Relaxed structures: HfTi3O8

In HfTi3O8, every Hf atom was replaced by Ge or Zr. Each began in the structure of HfTi3O8, and the atoms and the lattice relaxed within its symmetry.

GeTi3O8 (P-4m2), relaxed in PBEsol (Quantum ESPRESSO):
{"group": "P-4m2", "cell": {"a": 3.733, "c": 9.655}, "sites": [["Ge", "1b", 0.5, 0.5, 0], ["O", "2e", 0, 0, 0.2938], ["O", "2f", 0.5, 0.5, 0.1961], ["O", "2g", 0, 0.5, 0.0415], ["O", "2g", 0, 0.5, 0.4549], ["Ti", "1d", 0, 0, 0.5], ["Ti", "2g", 0, 0.5, 0.2476]]}

GeTi3O8 (P-4m2), held on the lattice of HfTi3O8, relaxed in PBEsol (Quantum ESPRESSO):
{"group": "P-4m2", "cell": {"a": 3.83, "c": 9.794}, "sites": [["Ge", "1b", 0.5, 0.5, 0], ["O", "2e", 0, 0, 0.2954], ["O", "2f", 0.5, 0.5, 0.1946], ["O", "2g", 0, 0.5, 0.0443], ["O", "2g", 0, 0.5, 0.4537], ["Ti", "1d", 0, 0, 0.5], ["Ti", "2g", 0, 0.5, 0.2479]]}
